Relaxed structures: SrMgS2

In SrMgS2, every Sr atom was replaced by Ca, Zn, Cd or Pb. Each began in the structure of SrMgS2, and the atoms and the lattice relaxed within its symmetry.

SrMgS2 (P4/mmm), unstable to distortion according to a learned potential, relaxed in LDA (SIESTA):
{"group": "P4/mmm", "cell": {"a": 3.981, "c": 5.617}, "sites": [["Mg", "1d", 0.5, 0.5, 0.5], ["S", "1b", 0, 0, 0.5], ["S", "1c", 0.5, 0.5, 0], ["Sr", "1a", 0, 0, 0]]}

CaMgS2 (P4/mmm), relaxed in LDA (SIESTA):
{"group": "P4/mmm", "cell": {"a": 3.813, "c": 5.393}, "sites": [["Ca", "1a", 0, 0, 0], ["Mg", "1d", 0.5, 0.5, 0.5], ["S", "1b", 0, 0, 0.5], ["S", "1c", 0.5, 0.5, 0]]}

MgZnS2 (P4/mmm), unstable to distortion according to a learned potential, relaxed in r2SCAN (VASP):
{"group": "P4/mmm", "cell": {"a": 3.626, "c": 5.13}, "sites": [["Mg", "1d", 0.5, 0.5, 0.5], ["S", "1b", 0, 0, 0.5], ["S", "1c", 0.5, 0.5, 0], ["Zn", "1a", 0, 0, 0]]}

MgZnS2 (P4/mmm), unstable to distortion according to a learned potential, relaxed in PBEsol (GPAW):
{"group": "P4/mmm", "cell": {"a": 3.606, "c": 5.103}, "sites": [["Mg", "1d", 0.5, 0.5, 0.5], ["S", "1b", 0, 0, 0.5], ["S", "1c", 0.5, 0.5, 0], ["Zn", "1a", 0, 0, 0]]}

MgZnS2 (P4/mmm), unstable to distortion according to a learned potential, relaxed in LDA (SIESTA):
{"group": "P4/mmm", "cell": {"a": 3.589, "c": 5.079}, "sites": [["Mg", "1d", 0.5, 0.5, 0.5], ["S", "1b", 0, 0, 0.5], ["S", "1c", 0.5, 0.5, 0], ["Zn", "1a", 0, 0, 0]]}

MgCdS2 (P4/mmm), relaxed in PBEsol (GPAW):
{"group": "P4/mmm", "cell": {"a": 3.75, "c": 5.309}, "sites": [["Cd", "1a", 0, 0, 0], ["Mg", "1d", 0.5, 0.5, 0.5], ["S", "1b", 0, 0, 0.5], ["S", "1c", 0.5, 0.5, 0]]}

MgCdS2 (P4/mmm), relaxed in LDA (SIESTA):
{"group": "P4/mmm", "cell": {"a": 3.729, "c": 5.279}, "sites": [["Cd", "1a", 0, 0, 0], ["Mg", "1d", 0.5, 0.5, 0.5], ["S", "1b", 0, 0, 0.5], ["S", "1c", 0.5, 0.5, 0]]}

MgPbS2 (P4/mmm), unstable to distortion according to a learned potential, relaxed in LDA (SIESTA):
{"group": "P4/mmm", "cell": {"a": 3.971, "c": 5.604}, "sites": [["Mg", "1d", 0.5, 0.5, 0.5], ["Pb", "1a", 0, 0, 0], ["S", "1b", 0, 0, 0.5], ["S", "1c", 0.5, 0.5, 0]]}

CaMgS2 (P4/mmm), held on the lattice of SrMgS2, relaxed in r2SCAN (VASP):
{"group": "P4/mmm", "cell": {"a": 4.04, "c": 5.702}, "sites": [["Ca", "1a", 0, 0, 0], ["Mg", "1d", 0.5, 0.5, 0.5], ["S", "1b", 0, 0, 0.5], ["S", "1c", 0.5, 0.5, 0]]}

CaMgS2 (P4/mmm), held on the lattice of SrMgS2, relaxed in PBEsol (GPAW):
{"group": "P4/mmm", "cell": {"a": 4.008, "c": 5.657}, "sites": [["Ca", "1a", 0, 0, 0], ["Mg", "1d", 0.5, 0.5, 0.5], ["S", "1b", 0, 0, 0.5], ["S", "1c", 0.5, 0.5, 0]]}

CaMgS2 (P4/mmm), held on the lattice of SrMgS2, relaxed in LDA (SIESTA):
{"group": "P4/mmm", "cell": {"a": 3.981, "c": 5.618}, "sites": [["Ca", "1a", 0, 0, 0], ["Mg", "1d", 0.5, 0.5, 0.5], ["S", "1b", 0, 0, 0.5], ["S", "1c", 0.5, 0.5, 0]]}
